Relaxed structures: NaLaIn2Cl6

In NaLaIn2Cl6, a fraction x of the In atoms was replaced by Li. Every composition used one cell of 10 atoms with 2 of these sites, and the atoms and the lattice relaxed.

NaLaIn2Cl6 (R3), relaxed in r2SCAN+rVV10 (our DFT code):
{"group": "R3", "cell": {"a": 7.647, "c": 17.982}, "sites": [["Cl", "9b", 0.0234, 0.4268, 0.7568], ["Cl", "9b", 0.0261, 0.6034, 0.2608], ["In", "3a", 0, 0, 0.218], ["In", "3a", 0, 0, 0.7226], ["La", "3a", 0, 0, 0.4947], ["Na", "3a", 0, 0, 0.9915]]}

NaLaIn2Cl6 (R3), relaxed in MS0 (VASP):
{"group": "R3", "cell": {"a": 7.651, "c": 18.776}, "sites": [["Cl", "9b", 0.0904, 0.7341, 0.0734], ["Cl", "9b", 0.093, 0.3502, 0.575], ["In", "3a", 0, 0, 0.2832], ["In", "3a", 0, 0, 0.7848], ["La", "3a", 0, 0, 0.502], ["Na", "3a", 0, 0, 0.0051]]}

NaLaIn2Cl6 (R3), relaxed in r2SCAN0+SOC (our DFT code):
{"group": "R3", "cell": {"a": 7.686, "c": 18.688}, "sites": [["Cl", "9b", 0.0209, 0.4361, 0.7591], ["Cl", "9b", 0.027, 0.5944, 0.2612], ["In", "3a", 0, 0, 0.2128], ["In", "3a", 0, 0, 0.7151], ["La", "3a", 0, 0, 0.4971], ["Na", "3a", 0, 0, 0.9941]]}

NaLaIn2Cl6 (R3), relaxed in vdW-DF-cx (SIESTA):
{"group": "R3", "cell": {"a": 7.693, "c": 18.021}, "sites": [["Cl", "9b", 0.0203, 0.4196, 0.7564], ["Cl", "9b", 0.0304, 0.6126, 0.2603], ["In", "3a", 0, 0, 0.2197], ["In", "3a", 0, 0, 0.7255], ["La", "3a", 0, 0, 0.4944], ["Na", "3a", 0, 0, 0.9901]]}

NaLaLiInCl6 (R3), relaxed in PBEsol (our DFT code) (doubtful: two programs disagree under PBEsol):
{"group": "R3", "cell": {"a": 7.196, "c": 18.391}, "sites": [["Cl", "9b", 0.0011, 0.3425, 0.4263], ["Cl", "9b", 0.0361, 0.6244, 0.2662], ["In", "3a", 0, 0, 0.2125], ["La", "3a", 0, 0, 0.4943], ["Li", "3a", 0, 0, 0.6912], ["Na", "3a", 0, 0, 0.0042]]}

NaLaLiInCl6 (R3), relaxed in rev-vdW-DF2 (VASP):
{"group": "R3", "cell": {"a": 7.186, "c": 18.579}, "sites": [["Cl", "9b", 0.0115, 0.3376, 0.9087], ["Cl", "9b", 0.0827, 0.7216, 0.0686], ["In", "3a", 0, 0, 0.7816], ["La", "3a", 0, 0, 0.5062], ["Li", "3a", 0, 0, 0.3076], ["Na", "3a", 0, 0, 0.9929]]}

NaLaLiInCl6 (R3), relaxed in r2SCAN+rVV10 (our DFT code):
{"group": "R3", "cell": {"a": 7.156, "c": 18.531}, "sites": [["Cl", "9b", 0.0138, 0.3354, 0.9085], ["Cl", "9b", 0.0839, 0.7245, 0.069], ["In", "3a", 0, 0, 0.7793], ["La", "3a", 0, 0, 0.5073], ["Li", "3a", 0, 0, 0.3087], ["Na", "3a", 0, 0, 0.9925]]}

NaLaLiInCl6 (R3), relaxed in MS0 (VASP):
{"group": "R3", "cell": {"a": 7.223, "c": 18.677}, "sites": [["Cl", "9b", 0.0032, 0.3285, 0.7575], ["Cl", "9b", 0.0307, 0.616, 0.2658], ["In", "3a", 0, 0, 0.2161], ["La", "3a", 0, 0, 0.4946], ["Li", "3a", 0, 0, 0.6933], ["Na", "3a", 0, 0, 0.006]]}

NaLaLiInCl6 (R3), relaxed in r2SCAN0+SOC (our DFT code):
{"group": "R3", "cell": {"a": 7.225, "c": 18.706}, "sites": [["Cl", "9b", 0.0078, 0.3346, 0.758], ["Cl", "9b", 0.0296, 0.6106, 0.2649], ["In", "3a", 0, 0, 0.2209], ["La", "3a", 0, 0, 0.4936], ["Li", "3a", 0, 0, 0.6901], ["Na", "3a", 0, 0, 0.0064]]}

NaLaLiInCl6 (R3), relaxed in HSE06 (our DFT code):
{"group": "R3", "cell": {"a": 7.303, "c": 18.832}, "sites": [["Cl", "9b", 0.0039, 0.3368, 0.7591], ["Cl", "9b", 0.0353, 0.6174, 0.2661], ["In", "3a", 0, 0, 0.2171], ["La", "3a", 0, 0, 0.4948], ["Li", "3a", 0, 0, 0.6874], ["Na", "3a", 0, 0, 0.0048]]}

NaLaLiInCl6 (R3), relaxed in vdW-DF-cx (SIESTA):
{"group": "R3", "cell": {"a": 7.288, "c": 18.305}, "sites": [["Cl", "9b", 0.0142, 0.336, 0.7599], ["Cl", "9b", 0.0355, 0.6185, 0.2647], ["In", "3a", 0, 0, 0.2192], ["La", "3a", 0, 0, 0.4909], ["Li", "3a", 0, 0, 0.6928], ["Na", "3a", 0, 0, 0.003]]}

NaLaLi2Cl6 (R3), relaxed in PBEsol (our DFT code):
{"group": "R3", "cell": {"a": 6.718, "c": 17.821}, "sites": [["Cl", "9b", 0.0084, 0.3846, 0.5653], ["Cl", "9b", 0.0104, 0.6209, 0.0661], ["La", "3a", 0, 0, 0.5069], ["Li", "3a", 0, 0, 0.3044], ["Li", "3a", 0, 0, 0.804], ["Na", "3a", 0, 0, 0.0108]]}

NaLaLi2Cl6 (R3), relaxed in rev-vdW-DF2 (VASP):
{"group": "R3", "cell": {"a": 6.74, "c": 17.859}, "sites": [["Cl", "9b", 0.0078, 0.3849, 0.5659], ["Cl", "9b", 0.0089, 0.6239, 0.066], ["La", "3a", 0, 0, 0.5072], ["Li", "3a", 0, 0, 0.3039], ["Li", "3a", 0, 0, 0.8029], ["Na", "3a", 0, 0, 0.0105]]}

NaLaLi2Cl6 (R3), relaxed in r2SCAN+rVV10 (our DFT code):
{"group": "R3", "cell": {"a": 6.726, "c": 17.775}, "sites": [["Cl", "9b", 0.0516, 0.7096, 0.2675], ["Cl", "9b", 0.0543, 0.3411, 0.7676], ["La", "3a", 0, 0, 0.4917], ["Li", "3a", 0, 0, 0.1972], ["Li", "3a", 0, 0, 0.6957], ["Na", "3a", 0, 0, 0.9901]]}

NaLaLi2Cl6 (R3), relaxed in r2SCAN0+SOC (our DFT code):
{"group": "R3", "cell": {"a": 6.758, "c": 18.034}, "sites": [["Cl", "9b", 0.0084, 0.3831, 0.5666], ["Cl", "9b", 0.0096, 0.6257, 0.0669], ["La", "3a", 0, 0, 0.5068], ["Li", "3a", 0, 0, 0.3029], ["Li", "3a", 0, 0, 0.8011], ["Na", "3a", 0, 0, 0.0087]]}

NaLaLi2Cl6 (R3), relaxed in HSE06 (our DFT code):
{"group": "R3", "cell": {"a": 6.799, "c": 18.325}, "sites": [["Cl", "9b", 0.0433, 0.3413, 0.7657], ["Cl", "9b", 0.0501, 0.7067, 0.265], ["La", "3a", 0, 0, 0.4948], ["Li", "3a", 0, 0, 0.2013], ["Li", "3a", 0, 0, 0.6995], ["Na", "3a", 0, 0, 0.9918]]}
